Relaxed structures: BaCu2P2

In BaCu2P2, every Cu atom was replaced by Zn, Pd or Ag. Each began in the structure of BaCu2P2, and the atoms and the lattice relaxed within its symmetry.

BaCu2P2 (I4/mmm), relaxed in optB88-vdW (VASP):
{"group": "I4/mmm", "cell": {"a": 4.053, "c": 11.793}, "sites": [["Ba", "2a", 0, 0, 0], ["Cu", "4d", 0, 0.5, 0.25], ["P", "4e", 0, 0, 0.3552]]}

BaCu2P2 (I4/mmm), relaxed in MS1 (VASP):
{"group": "I4/mmm", "cell": {"a": 3.98, "c": 12.147}, "sites": [["Ba", "2a", 0, 0, 0], ["Cu", "4d", 0, 0.5, 0.25], ["P", "4e", 0, 0, 0.3515]]}

BaZn2P2 (I4/mmm), relaxed in optB88-vdW (VASP):
{"group": "I4/mmm", "cell": {"a": 4.025, "c": 13.23}, "sites": [["Ba", "2a", 0, 0, 0], ["P", "4e", 0, 0, 0.3615], ["Zn", "4d", 0, 0.5, 0.25]]}

BaZn2P2 (I4/mmm), relaxed in MS1 (VASP):
{"group": "I4/mmm", "cell": {"a": 4.001, "c": 13.37}, "sites": [["Ba", "2a", 0, 0, 0], ["P", "4e", 0, 0, 0.3591], ["Zn", "4d", 0, 0.5, 0.25]]}

BaPd2P2 (I4/mmm), relaxed in r2SCAN (our DFT code) (doubtful: two programs disagree under PBEsol):
{"group": "I4/mmm", "cell": {"a": 4.217, "c": 11.838}, "sites": [["Ba", "2a", 0, 0, 0], ["P", "4e", 0, 0, 0.3491], ["Pd", "4d", 0, 0.5, 0.25]]}

BaPd2P2 (I4/mmm), relaxed in PBEsol (our DFT code) (doubtful: two programs disagree under PBEsol):
{"group": "I4/mmm", "cell": {"a": 4.167, "c": 11.586}, "sites": [["Ba", "2a", 0, 0, 0], ["P", "4e", 0, 0, 0.353], ["Pd", "4d", 0, 0.5, 0.25]]}

BaPd2P2 (I4/mmm), relaxed in optB88-vdW (VASP):
{"group": "I4/mmm", "cell": {"a": 4.255, "c": 11.625}, "sites": [["Ba", "2a", 0, 0, 0], ["P", "4e", 0, 0, 0.3532], ["Pd", "4d", 0, 0.5, 0.25]]}

BaPd2P2 (I4/mmm), relaxed in MS1 (VASP):
{"group": "I4/mmm", "cell": {"a": 4.211, "c": 11.873}, "sites": [["Ba", "2a", 0, 0, 0], ["P", "4e", 0, 0, 0.3477], ["Pd", "4d", 0, 0.5, 0.25]]}

BaAg2P2 (I4/mmm), relaxed in optB88-vdW (VASP):
{"group": "I4/mmm", "cell": {"a": 4.513, "c": 10.636}, "sites": [["Ag", "4d", 0, 0.5, 0.25], ["Ba", "2a", 0, 0, 0], ["P", "4e", 0, 0, 0.3905]]}

BaAg2P2 (I4/mmm), relaxed in MS1 (VASP):
{"group": "I4/mmm", "cell": {"a": 4.511, "c": 10.478}, "sites": [["Ag", "4d", 0, 0.5, 0.25], ["Ba", "2a", 0, 0, 0], ["P", "4e", 0, 0, 0.3895]]}

BaAg2P2 (I4/mmm), held on the lattice of BaCu2P2, relaxed in r2SCAN (our DFT code):
{"group": "I4/mmm", "cell": {"a": 3.986, "c": 12.116}, "sites": [["Ag", "4d", 0, 0.5, 0.25], ["Ba", "2a", 0, 0, 0], ["P", "4e", 0, 0, 0.3822]]}

BaAg2P2 (I4/mmm), held on the lattice of BaCu2P2, relaxed in optB88-vdW (VASP):
{"group": "I4/mmm", "cell": {"a": 4.054, "c": 11.785}, "sites": [["Ag", "4d", 0, 0.5, 0.25], ["Ba", "2a", 0, 0, 0], ["P", "4e", 0, 0, 0.3902]]}

BaAg2P2 (I4/mmm), held on the lattice of BaCu2P2, relaxed in MS1 (VASP):
{"group": "I4/mmm", "cell": {"a": 3.981, "c": 12.145}, "sites": [["Ag", "4d", 0, 0.5, 0.25], ["Ba", "2a", 0, 0, 0], ["P", "4e", 0, 0, 0.38]]}
